Relaxed structures: Al2AsP

The amount of S in Al2AsP was varied, by putting it in place of one P atom in cells of 40 and 16 atoms. In each cell the atoms and the lattice relaxed.

S substituting for P in Al2AsP (P-4m2), 10% S, relaxed in PBE (GPAW):
{"group": "I-4", "cell": {"a": 12.576, "c": 11.193}, "sites": [["Al", "8g", 0.0497, 0.8496, 0.6293], ["Al", "8g", 0.0498, 0.3504, 0.8693], ["Al", "8g", 0.0503, 0.851, 0.131], ["Al", "8g", 0.0516, 0.3451, 0.3719], ["Al", "8g", 0.2484, 0.2506, 0.63], ["As", "2a", 0, 0, 0], ["As", "2b", 0, 0, 0.5], ["As", "8g", 0.0988, 0.7, 0.0014], ["As", "8g", 0.1008, 0.6992, 0.4989], ["P", "2d", 0, 0.5, 0.75], ["P", "8g", 0.0993, 0.2004, 0.7499], ["P", "8g", 0.1008, 0.1994, 0.2487], ["S", "2c", 0, 0.5, 0.25]]}

S substituting for P in Al2AsP (P-4m2), 25% S, relaxed in PBE (GPAW):
{"group": "I-4m2", "cell": {"a": 7.945, "c": 11.21}, "sites": [["Al", "8i", 0, 0.2419, 0.1279], ["Al", "8i", 0, 0.2513, 0.6312], ["As", "8g", 0.2489, 0.2489, 0.5], ["P", "2d", 0, 0.5, 0.75], ["P", "4e", 0, 0, 0.252], ["S", "2c", 0, 0.5, 0.25]]}
